Magnetic moments of Rb2MnSnO3 (Pnma)

The starting structure is that of Cs2Sn2O3 (Pnma), with the Sn on one of its sites replaced by Mn, and Cs replaced by Rb.

VASP relaxed the atoms and the lattice in PBE+U, with PBE PAW potentials (O, Mn_pv, Rb_sv, Sn_d), a 520 eV cutoff, Gaussian smearing of 0.05 eV, U = 3.9 eV on Mn d and 2×4×3 k-points along the computed cell's own vectors. r2SCAN was run once at that geometry, with no U, from the same starting spins. The spins are collinear and spin–orbit coupling is left out, so no moment has an orbital part. An atom's moment is the part within a sphere round it, so the atoms' moments needn't add up to the cell's. In a test, such moments on V to Ni lay typically 0.2 to 0.4 μB from measured ordered moments. In a test, a search of spin orders like the one below ended with antiparallel spins for three in four known antiferromagnets, and with parallel ones for seven in eight ferromagnets.

Computing times, on virtual CPUs of a shared server
Method | k-points | Work | Runs | Total CPU time
PBE+U (VASP) | 2×4×3 | 1 cell of 28 atoms, relaxed | 6 | 7.2 h
r2SCAN (VASP) | 2×4×3 | 1 cell of 28 atoms, fixed geometry | 1 | 2.2 h
A total includes any relaxation, mostly from another method's geometry, and further runs for band edges, spin states, other properties or references, whose cells and meshes can differ.

The atoms moved far, or the cell changed much in shape, as it relaxed. So its bonds may not be those of the starting structure. The PBE+U formation energy is against the pure elements, each relaxed by the same method but with no U on Mn. It includes the fitted corrections of Wang et al. (2021) that the Materials Project uses: −0.687 eV for each O and −1.668 eV for each Mn. In a test on known compounds, such values lay typically 0.05 eV per atom from measured enthalpies, and over 0.18 in one case of ten. It doesn't show whether the crystal is stable against other compounds.

The crystal is orthorhombic (Pnma). Its 28-atom cell in extended XYZ format, in Å:
28
Lattice="14.335 0 0 0 6.3805 0 0 0 7.4879" pbc="T T T"
O 5.275 6.291 1.111
O 9.06 3.101 6.377
O 1.893 0.09 4.855
O 12.442 3.28 2.633
O 9.06 0.09 6.377
O 5.275 3.28 1.111
O 12.442 6.291 2.633
O 1.893 3.101 4.855
O 2.476 1.595 0.137
O 11.859 4.785 7.351
O 4.691 4.785 3.881
O 9.644 1.595 3.607
Mn 4.376 1.595 0.645
Mn 9.959 4.785 6.843
Mn 2.792 4.785 4.389
Mn 11.543 1.595 3.099
Rb 4.376 1.595 4.151
Rb 9.959 4.785 3.337
Rb 2.792 4.785 0.407
Rb 11.543 1.595 7.08
Rb 0.678 1.595 2.47
Rb 13.657 4.785 5.017
Rb 6.49 4.785 6.214
Rb 7.845 1.595 1.274
Sn 1.13 1.595 6.061
Sn 13.205 4.785 1.426
Sn 6.038 4.785 2.317
Sn 8.297 1.595 5.17

Spin moments in μB, in the same order of atoms:
PBE+U: 0.03 −0.03 −0.03 0.03 −0.03 0.03 0.03 −0.03 0.02 −0.02 −0.02 0.02 4.48 −4.48 −4.48 4.48 0.00 0.00 0.00 0.00 0.00 0.00 0.00 0.00 −0.01 0.01 0.01 −0.01
r2SCAN: 0.06 −0.06 −0.06 0.06 −0.06 0.06 0.06 −0.06 0.04 −0.04 −0.04 0.04 4.34 −4.34 −4.34 4.34 0.00 0.00 0.00 0.00 0.00 0.00 0.00 0.00 −0.01 0.01 0.01 −0.01

Net spin moment of the 28-atom cell: PBE+U gives 0.00 μB, r2SCAN gives 0.00 μB
Formation energy: PBE+U gives −1.681 eV/atom
Volume: PBE+U gives 24.46 Å³ per atom

In PBE+U the state given has antiparallel spins that cancel, and a gap at the computed k-points. Its spins started with sizes of 5 μB on Mn. The crystal was first relaxed from a start with parallel spins, and two other patterns of signs were then tried at that geometry. The lower lay 1 meV per atom of Mn below the first state, so it was relaxed in its turn and is the one given. The first had parallel spins, with a net moment of 20.00 μB for this cell. So small a difference leaves the true order open. The relaxation kept the symmetry of the atoms and their starting spins. Any distortions of under 0.02 Å were then averaged out.